Relaxed structures: HgBi2S4

In HgBi2S4, every Bi atom was replaced by As or Sb. Each began in the structure of HgBi2S4, and the atoms and the lattice relaxed within its symmetry.

HgAs2S4 (C2/m), unstable to distortion according to a learned potential, relaxed in PBEsol (doubtful: the result may have an error that comes from the set-up or the analysis):
{"group": "C2/m", "cell": {"a": 14.145, "b": 3.695, "c": 13.413, "beta": 119.38}, "sites": [["As", "4i", 0.153, 0.5, 0.875], ["As", "4i", 0.2318, 0, 0.3782], ["Hg", "2a", 0, 0, 0], ["Hg", "2c", 0, 0, 0.5], ["S", "4i", 0.0114, 0, 0.8298], ["S", "4i", 0.1367, 0.5, 0.4332], ["S", "4i", 0.1695, 0, 0.6692], ["S", "4i", 0.1989, 0.5, 0.0637]]}

HgAs2S4 (C2/m), unstable to distortion according to a learned potential, relaxed in r2SCAN (doubtful: the result may have an error that comes from the set-up or the analysis):
{"group": "C2/m", "cell": {"a": 14.631, "b": 3.736, "c": 13.774, "beta": 118.63}, "sites": [["As", "4i", 0.1538, 0.5, 0.883], ["As", "4i", 0.2406, 0, 0.3846], ["Hg", "2a", 0, 0, 0], ["Hg", "2c", 0, 0, 0.5], ["S", "4i", 0.0183, 0, 0.8382], ["S", "4i", 0.141, 0.5, 0.4344], ["S", "4i", 0.1642, 0, 0.6604], ["S", "4i", 0.2003, 0.5, 0.0644]]}

HgSb2S4 (C2/m), relaxed in PBEsol (doubtful: the result may have an error that comes from the set-up or the analysis):
{"group": "C2/m", "cell": {"a": 14.317, "b": 3.922, "c": 13.6, "beta": 117.52}, "sites": [["Hg", "2a", 0, 0, 0], ["Hg", "2c", 0, 0, 0.5], ["S", "4i", 0.0084, 0, 0.8306], ["S", "4i", 0.1345, 0.5, 0.4338], ["S", "4i", 0.1566, 0, 0.6686], ["S", "4i", 0.1923, 0.5, 0.0643], ["Sb", "4i", 0.1541, 0.5, 0.8659], ["Sb", "4i", 0.2269, 0, 0.3679]]}

HgSb2S4 (C2/m), relaxed in r2SCAN (doubtful: the result may have an error that comes from the set-up or the analysis):
{"group": "C2/m", "cell": {"a": 14.764, "b": 3.964, "c": 13.998, "beta": 117.1}, "sites": [["Hg", "2a", 0, 0, 0], ["Hg", "2c", 0, 0, 0.5], ["S", "4i", 0.014, 0, 0.8384], ["S", "4i", 0.1395, 0.5, 0.4355], ["S", "4i", 0.1538, 0, 0.6601], ["S", "4i", 0.1953, 0.5, 0.0644], ["Sb", "4i", 0.1539, 0.5, 0.8731], ["Sb", "4i", 0.2343, 0, 0.3736]]}
